Relaxed structures: Sn3N4

One point defect at a time was put into Sn3N4: N vacancy; Sn vacancy (6-fold site). The perfect cell has 28 atoms. Its lattice was held, and the atoms relaxed.

Sn3N4 (Fd-3m), relaxed in PBE (Quantum ESPRESSO):
{"group": "Fd-3m", "origin": 2, "cell": {"a": 9.136}, "sites": [["N", "32e", 0.0091, 0.0091, 0.2409], ["Sn", "8b", 0.125, 0.125, 0.625], ["Sn", "16c", 0, 0, 0]]}

A neutral N vacancy in Sn3N4 (Fd-3m), 28-atom cell, spin-polarized, relaxed in PBE (Quantum ESPRESSO):
27
Lattice="4.5681 0 4.5681 4.5681 0 -4.5681 0 9.1361 0" pbc="T T T"
Sn 3.438 7.983 -3.413
N 3.365 5.822 -3.31
N 5.798 1.237 -1.217
Sn 5.664 3.421 -1.167
N 1.258 5.822 -1.203
N 3.359 7.929 -1.209
N 3.505 3.504 -1.063
Sn 3.43 5.728 -1.138
Sn 1.155 7.983 -1.13
N 5.651 5.612 -1.034
Sn 4.584 9.125 0.016
N 8.074 1.08 1.034
Sn 1.133 1.168 1.133
Sn 3.401 3.421 1.096
N 5.623 3.508 1.055
N 3.534 5.612 1.083
N 1.069 8.105 1.069
N 3.351 1.237 1.23
Sn 5.742 5.716 1.174
N 5.805 7.925 1.237
N 1.251 3.36 1.251
Sn 6.843 2.283 2.275
Sn 2.279 6.836 2.279
Sn 3.399 1.064 3.399
N 5.602 1.08 3.506
N 3.508 8.064 3.508
Sn 4.469 4.507 4.469

A neutral Sn vacancy (6-fold site) in Sn3N4 (Fd-3m), 28-atom cell, spin-polarized, relaxed in PBE (Quantum ESPRESSO):
{"group": "P2/m", "cell": {"a": 6.46, "b": 6.46, "c": 9.136, "beta": 90.0}, "sites": [["N", "2m", 0.0123, 0, 0.2584], ["N", "2m", 0.4748, 0, 0.2618], ["N", "2n", 0.0152, 0.5, 0.2589], ["N", "2n", 0.4738, 0.5, 0.2412], ["N", "4o", 0.2503, 0.2313, 0.4887], ["N", "4o", 0.2709, 0.2555, 0.0084], ["Sn", "1c", 0, 0, 0.5], ["Sn", "1e", 0.5, 0.5, 0], ["Sn", "1g", 0.5, 0, 0.5], ["Sn", "2m", 0.2591, 0, 0.8704], ["Sn", "2n", 0.2607, 0.5, 0.6208], ["Sn", "4o", 0.2385, 0.2513, 0.2434]]}
